Orthorhombic Hf2Zr4Si3 from first principles

This crystal was derived from Hf2Si (I4/mcm) by relaxing it anew from a structure of space group P-62m, then replacing 66.7% of the Hf by Zr in an ordered pattern.

How was it computed?
Our DFT code relaxed the cell in r2SCAN, with our DFT code's soft PAW datasets, plane waves to 500 eV, Gaussian smearing of 0.1 eV. A copy was also relaxed with the hybrid HSE06 (our DFT code), PBEsol (our DFT code) and the machine-learned potential PET-MAD-S 1.6.

Computing times, on virtual CPUs of a shared AMD EPYC server
Method | k-points | One run
r2SCAN (our DFT code) | 5×5×8 | 95 s on 1 CPU
PBEsol (our DFT code) | 5×5×8 | 54 s on 1 CPU
TM (VASP) | 5×5×8 | not given
r2SCAN+SOC (our DFT code) | 5×5×8 | 1.9 min on 8 CPUs
HSE06 (our DFT code) | 5×5×8 | 80 s on 6 CPUs
PET-MAD-S 1.6 | n/a | under 1 s on 1 CPU
One run is the wall time to compute the 9-atom cell from scratch, at fixed geometry with those k-points, plus any analysis of its bands, orbitals and charges, which differs between methods.

HSE06 tends to make a metal's bands too wide and its moments too large, so a GGA is often nearer to measurement. The density of states is a broadened average over interpolated bands, and can be 20% or more from the value at the Fermi level itself.

Where are the atoms?
The crystal is orthorhombic, Amm2 (No. 38), with a = 3.768 Å, b = 12.693 Å, c = 7.332 Å. Its sites are Si 2a (0, 0, 0.998), 4e (1/2, 0.3322, 0.001); Zr 4d (0, 0.2025, 0.203), 2a (0, 0, 0.596), 2b (1/2, 0, 0.255); Hf 4e (1/2, 0.3727, 0.372).

What does the calculation predict?
Property | r2SCAN | HSE06 | PBEsol | PET-MAD-S 1.6
Formation energy (eV/atom) | −0.785 | −0.815 | −0.787 | −0.773
Volume per atom (Å³) | 19.48 | 19.40 | 18.99 | 19.54
Bulk modulus (GPa) | 136 | 140 | 139 | 118
Density of states within 0.4 eV of E_F (states/eV per atom) | 0.61 | 0.43 | 0.71 | n/a
Shear modulus (GPa) | 84 | 90 | 80 | 65
Debye temperature from elasticity (K) | 408 | 422 | 397 | 360

It has no band gap in r2SCAN, and the states at the Fermi level are mainly Zr d and Hf d. It has none in HSE06 either.

What is known of its stability?
At 0 K, PBEsol finds no imaginary vibration at the zone centre. Its r2SCAN energy of mixing from Hf2Si and Zr2Si in the P-62m structure is −27 meV/atom.